Trigonal In4BNSb4 from first principles

This crystal was built from Ga4BNP4 (R3m; itself made from GaP by substitution) by replacing Ga by In, then replacing P by Sb.

Method
r2SCAN: meta-GGA DFT (VASP), gave the structure
PBEsol: plane-wave DFT (VASP), relaxed for itself
PET-OMat-S: machine-learned potential, relaxed for itself

Computing times, on virtual CPUs of a shared AMD EPYC server
Method | k-points | One run
r2SCAN (VASP) | 10×10×10 | 3.8 min on 12 CPUs
PBEsol (VASP) | 10×10×10 | 3.6 min on 6 CPUs
PET-OMat-S | n/a | under 1 s on 1 CPU
One run is the wall time to compute the 10-atom cell from scratch, at fixed geometry with those k-points, plus any analysis of its bands, orbitals and charges, which differs between methods.

A machine-learned potential finds that this structure, once disturbed, distorts and gains at least 146 meV per atom. The density of states is a broadened average over interpolated bands, and can be 20% or more from the value at the Fermi level itself.

Structure
The crystal is trigonal (R3m). Its primitive cell in POSCAR format:
In4BNSb4
1.0
0 2.1113 -3.6569
0 4.2226 0
17.7647 -2.1113 -1.219
B N Sb In
1 1 4 4
Direct
0.0041 0.9917 0.9876
0.7464 0.5073 0.7609
0.9613 0.0775 0.1162
0.5526 0.8948 0.3422
0.1439 0.7121 0.5682
0.3502 0.2996 0.9493
0.6048 0.7904 0.1856
0.196 0.6081 0.4121
0.7865 0.4269 0.6404
0.4042 0.1917 0.7875

Properties
Method | Formation energy (eV/atom) | Volume per atom (Å³) | Bulk modulus (GPa) | Density of states at E_F (states/eV per atom)
r2SCAN | 0.238 | 27.43 | n/a | 0.16
PBEsol | 0.339 | 26.84 | n/a | 0.23
PET-OMat-S | 0.325 | 28.15 | 43 | n/a

It has no band gap in r2SCAN.

Stability
At 0 K, PET-OMat-S finds a vibration that is very soft or unstable. In r2SCAN it is unstable against its elements.